Computed properties of AuCu3InBi (P-6m2)

AuCu3InBi was derived from AgCu3InBi (P-6m2; itself made from Cu2In by substitution) by replacing Ag by Au.

How was it computed?
Structure relaxed by r2SCAN in the program VASP. Relaxed separately: PBE (VASP) and the machine-learned potential PET-MAD-S 1.6.

Computing times, on virtual CPUs of a shared server
Method | k-points | One run
r2SCAN (VASP) | 9×9×6 | not given
r2SCAN (GPAW) | 9×9×6 | 2.7 min on 4 CPUs
PBE (VASP) | 9×9×6 | not given
LAK (VASP) | 9×9×6 | not given
PET-MAD-S 1.6 | n/a | under 1 s on 1 CPU
One run is the wall time to compute the 6-atom cell from scratch, at fixed geometry with those k-points, plus any analysis of its bands, orbitals and charges, which differs between methods.

A machine-learned potential finds that this structure, once disturbed, distorts and gains at least 134 meV per atom. The density of states is a broadened average over interpolated bands, and can be 20% or more from the value at the Fermi level itself.

Where are the atoms?
Hexagonal, P-6m2 (No. 187), with a = 4.599 Å, c = 5.997 Å
Cu 2i (2/3, 1/3, 0.292), 1c (1/3, 2/3, 0)
Au 1b (0, 0, 1/2)
In 1d (1/3, 2/3, 1/2)
Bi 1a (0, 0, 0)

What does the calculation predict?
Property | Method and value
Formation energy (eV/atom) | r2SCAN gives 0.232, PBE gives 0.199, PET-MAD-S 1.6 gives 0.214
Volume per atom (Å³) | r2SCAN gives 18.31, PBE gives 18.80, PET-MAD-S 1.6 gives 18.15
Density of states at E_F (states/eV per atom) | r2SCAN gives 0.28, PBE gives 0.31

It has no band gap in r2SCAN.

What is known of its stability?
At 0 K, PET-MAD-S 1.6 finds it unstable, with imaginary vibration at the zone centre (down to 45i cm⁻¹). In r2SCAN it is unstable against its elements.